Computed properties of ZnWSe4 (Pnc2)

This crystal was modelled from ZnWO4 (P2/c) by replacing O by Se, then rearranging the Zn and W atoms into a pattern of space group Pnc2.

We optimised the atoms and lattice with plane-wave r2SCAN in VASP, keeping the symmetry. For comparison we relaxed it with PBEsol (VASP) and the machine-learned potential PET-OMat-S.

Computing times, on virtual CPUs of a shared Intel Xeon server
Method | k-points | One run
r2SCAN (VASP) | 5×6×4 | 3 min on 8 CPUs
PBEsol (VASP) | 5×6×4 | 3.8 min on 1 CPU
revTPSS (VASP) | 5×6×4 | 9.1 min on 2 CPUs
MS-PBEl (VASP) | 5×6×4 | 5.3 min on 4 CPUs
HSE06 (VASP) | 6×6×4 | 39 min on 16 CPUs
PET-OMat-S | n/a | under 1 s on 1 CPU
One run is the wall time to compute the 12-atom cell from scratch, at fixed geometry with those k-points, plus any analysis of its bands, orbitals and charges, which differs between methods. HSE06 (VASP) takes its exact exchange from every second k-point along each axis.

Optical values are for the mean permittivity over polarisations, from direct transitions, broadened by 0.1 eV or more, and lack excitons, local fields and phonons. They have a k-mesh of their own (8×8×6), which can leave them a few per cent off. Free electrons have Gaussian fillings of 0.2 eV here, and an assumed damping of 0.1 eV. In tests on known metals, the reflectance of orange or red light was typically 5 points off, but up to 30 in coloured ones such as copper and gold. In tests on known crystals, the index and extinction at 193 nm were typically 0.1 off, and at times 0.6.

The crystal is orthorhombic (Pnc2). Its primitive cell in POSCAR format:
ZnWSe4
1.0
-0.0203 0 -6.5221
-5.4836 0 0.017
0 7.2845 0
Se Zn W
8 2 2
Direct
0.9212 0.7374 0.1137
0.0519 0.2593 0.8947
0.5788 0.2626 0.1137
0.4481 0.7407 0.8947
0.4481 0.7593 0.3947
0.5788 0.2374 0.6137
0.0519 0.2407 0.3947
0.9212 0.7626 0.6137
0.25 0 0.1427
0.25 0.5 0.6427
0.75 0 0.8687
0.75 0.5 0.3687

Property | Method and value
Formation energy (eV/atom) | r2SCAN gives −0.251, PBEsol gives −0.192, PET-OMat-S gives −0.176
Volume per atom (Å³) | r2SCAN gives 21.71, PBEsol gives 20.90, PET-OMat-S gives 22.09
Reflectance at 589 nm (%) | r2SCAN gives 52.8, PBEsol gives 51.8
Refractive index at 589 nm | r2SCAN gives 2.42, PBEsol gives 2.48
Extinction coefficient at 193 nm | r2SCAN gives 1.53, PBEsol gives 1.85
Bulk modulus (GPa) | PET-OMat-S gives 54

It has no band gap in r2SCAN, and the states at the Fermi level are mainly Se p and W d. It has none in HSE06 either.

At 0 K, PET-OMat-S finds no imaginary vibration in a supercell of 48 atoms.